Crystal record: Ca6VSO7 (F-43m)

Ca6VSO7 was derived from Ca6VO8 (Fm-3m) by replacing 12.5% of the O by S in an ordered pattern.

PBEsol: plane-wave DFT (our DFT code), gave the structure

Computing times, on virtual CPUs of a shared AMD EPYC server
Method | k-points | One run
PBEsol (our DFT code) | 6×6×6 | 93 s on 1 CPU
r2SCAN (VASP) | 6×6×6 | not given
HSE06 (VASP) | 4×4×4 | not given
One run is the wall time to compute the 15-atom cell from scratch, at fixed geometry with those k-points, plus any analysis of its bands, orbitals and charges, which differs between methods.

The formation energy's elemental references include the S8 molecule. The density of states is a broadened average over interpolated bands, and can be 20% or more from the value at the Fermi level itself. The spins were started parallel, and another order may lie lower.

data_Ca6VSO7
_symmetry_space_group_name_H-M 'F-43m'
_symmetry_Int_Tables_number 216
_cell_length_a 9.632
_cell_length_b 9.632
_cell_length_c 9.632
_cell_angle_alpha 90
_cell_angle_beta 90
_cell_angle_gamma 90
loop_
_atom_site_label
_atom_site_fract_x
_atom_site_fract_y
_atom_site_fract_z
S1 0.25 0.25 0.75
O1 0.25 0.25 0.25
O2 0 0 0.2083
Ca1 0.0116 0.25 0.25
V1 0 0 0

Property | PBEsol
Formation energy (eV/atom) | −2.661
Spin moment per atom (μB) | 0.07
Volume per atom (Å³) | 14.90
Density of states within 0.4 eV of E_F (states/eV per atom) | 0.27

It has no band gap in PBEsol, and the states at the Fermi level are mainly V d. The hybrid HSE06 in our DFT code has no result, as its electronic state failed the program's own checks. PBEsol+DMFT in the program w2dynamics has no result, as its Monte Carlo chains stayed in different states.

Its PBEsol energy of mixing from Ca6VO8 and Ca6VS8 in the Fm-3m structure is +139 meV/atom.